Crystal record: RuCo2NiSi8 (Cmmm)

The starting structure is that of NiSi2 (Fm-3m), with 1/2 of the Ni replaced by Co and 1/4 of the Ni replaced by Ru in one ordered arrangement.

Method
Structure relaxed by PBEsol in the program GPAW. Relaxed separately: the machine-learned potential PET-OMat-S.

Computing times, on virtual CPUs of a shared server
Method | k-points | One run
PBEsol (GPAW) | 5×5×8 | 2.5 min on 6 CPUs
LAK (VASP) | 5×5×8 | not given
PET-OMat-S | n/a | under 1 s on 1 CPU
One run is the wall time to compute the 12-atom cell from scratch, at fixed geometry with those k-points, plus any analysis of its bands, orbitals and charges, which differs between methods.

A machine-learned potential finds that this structure, once disturbed, distorts and gains at least 10 meV per atom. The density of states is a broadened average over interpolated bands, and can be 20% or more from the value at the Fermi level itself. The properties listed below are for a state with no moment on Co or Ni.

Structure
data_RuCo2NiSi8
_symmetry_space_group_name_H-M 'Cmmm'
_symmetry_Int_Tables_number 65
_cell_length_a 7.611
_cell_length_b 11.004
_cell_length_c 3.793
_cell_angle_alpha 90
_cell_angle_beta 90
_cell_angle_gamma 90
loop_
_atom_site_label
_atom_site_fract_x
_atom_site_fract_y
_atom_site_fract_z
Si1 0.2552 0.1305 0.5
Si2 0 0.3725 0
Si3 0 0.1347 0
Co1 0.25 0.25 0
Ni1 0 0.5 0.5
Ru1 0 0 0.5

Stability
At 0 K, PET-OMat-S finds it unstable, with imaginary vibration in a supercell of 24 atoms (down to 95i cm⁻¹).

Properties
Method | Formation energy (eV/atom) | Volume per atom (Å³) | Bulk modulus (GPa) | Density of states within 0.4 eV of E_F (states/eV per atom)
PBEsol | −0.483 | 13.24 | n/a | 0.33
PET-OMat-S | −0.385 | 13.62 | 160 | n/a

It has no band gap in PBEsol. The tight-binding model GFN1-xTB disagrees on the volume per atom, giving 14.74 Å³.